Relaxed structures: HgBa2Ca2Cu3O8

Biaxial strain was applied to HgBa2Ca2Cu3O8 in the (100) plane. Positive strain is tensile. Indices refer to the conventional cell of the ordered crystal (P4/mmm). The atoms and the rest of the lattice relaxed, so that the only stress is the imposed one.

HgBa2Ca2Cu3O8 (P4/mmm), relaxed in PBEsol (VASP):
{"group": "P4/mmm", "cell": {"a": 3.841, "c": 15.96}, "sites": [["Ba", "2h", 0.5, 0.5, 0.1837], ["Ca", "2h", 0.5, 0.5, 0.401], ["Cu", "1b", 0, 0, 0.5], ["Cu", "2g", 0, 0, 0.3088], ["Hg", "1a", 0, 0, 0], ["O", "2e", 0, 0.5, 0.5], ["O", "2g", 0, 0, 0.1247], ["O", "4i", 0, 0.5, 0.3043]]}

HgBa2Ca2Cu3O8 (P4/mmm), -1.5% biaxial strain in the (100) plane, relaxed in PBEsol (VASP):
{"group": "Pmmm", "cell": {"a": 3.784, "b": 3.879, "c": 15.72}, "sites": [["Ba", "2t", 0.5, 0.5, 0.182], ["Ca", "2t", 0.5, 0.5, 0.4005], ["Cu", "1c", 0, 0, 0.5], ["Cu", "2q", 0, 0, 0.3081], ["Hg", "1a", 0, 0, 0], ["O", "1d", 0.5, 0, 0.5], ["O", "1g", 0, 0.5, 0.5], ["O", "2q", 0, 0, 0.1262], ["O", "2r", 0, 0.5, 0.3037], ["O", "2s", 0.5, 0, 0.3031]]}

HgBa2Ca2Cu3O8 (P4/mmm), -0.75% biaxial strain in the (100) plane, relaxed in PBEsol (VASP):
{"group": "Pmmm", "cell": {"a": 3.812, "b": 3.86, "c": 15.84}, "sites": [["Ba", "2t", 0.5, 0.5, 0.1829], ["Ca", "2t", 0.5, 0.5, 0.4008], ["Cu", "1c", 0, 0, 0.5], ["Cu", "2q", 0, 0, 0.3085], ["Hg", "1a", 0, 0, 0], ["O", "1d", 0.5, 0, 0.5], ["O", "1g", 0, 0.5, 0.5], ["O", "2q", 0, 0, 0.1254], ["O", "2r", 0, 0.5, 0.304], ["O", "2s", 0.5, 0, 0.3037]]}

HgBa2Ca2Cu3O8 (P4/mmm), +0.75% biaxial strain in the (100) plane, relaxed in PBEsol (VASP):
{"group": "Pmmm", "cell": {"a": 3.823, "b": 3.87, "c": 16.079}, "sites": [["Ba", "2t", 0.5, 0.5, 0.1845], ["Ca", "2t", 0.5, 0.5, 0.4012], ["Cu", "1c", 0, 0, 0.5], ["Cu", "2q", 0, 0, 0.3092], ["Hg", "1a", 0, 0, 0], ["O", "1d", 0.5, 0, 0.5], ["O", "1g", 0, 0.5, 0.5], ["O", "2q", 0, 0, 0.1239], ["O", "2r", 0, 0.5, 0.3049], ["O", "2s", 0.5, 0, 0.3046]]}

HgBa2Ca2Cu3O8 (P4/mmm), +1.5% biaxial strain in the (100) plane, relaxed in PBEsol (VASP):
{"group": "Pmmm", "cell": {"a": 3.806, "b": 3.899, "c": 16.199}, "sites": [["Ba", "2t", 0.5, 0.5, 0.1852], ["Ca", "2t", 0.5, 0.5, 0.4014], ["Cu", "1c", 0, 0, 0.5], ["Cu", "2q", 0, 0, 0.3096], ["Hg", "1a", 0, 0, 0], ["O", "1d", 0.5, 0, 0.5], ["O", "1g", 0, 0.5, 0.5], ["O", "2q", 0, 0, 0.1232], ["O", "2r", 0, 0.5, 0.3054], ["O", "2s", 0.5, 0, 0.3048]]}

HgBa2Ca2Cu3O8 (P4/mmm), +1.5% biaxial strain in the (100) plane, other dimensions held, relaxed in PBEsol (VASP):
{"group": "Pmmm", "cell": {"a": 3.841, "b": 3.899, "c": 16.199}, "sites": [["Ba", "2t", 0.5, 0.5, 0.1854], ["Ca", "2t", 0.5, 0.5, 0.4013], ["Cu", "1c", 0, 0, 0.5], ["Cu", "2q", 0, 0, 0.3095], ["Hg", "1a", 0, 0, 0], ["O", "1d", 0.5, 0, 0.5], ["O", "1g", 0, 0.5, 0.5], ["O", "2q", 0, 0, 0.1233], ["O", "2r", 0, 0.5, 0.3054], ["O", "2s", 0.5, 0, 0.305]]}
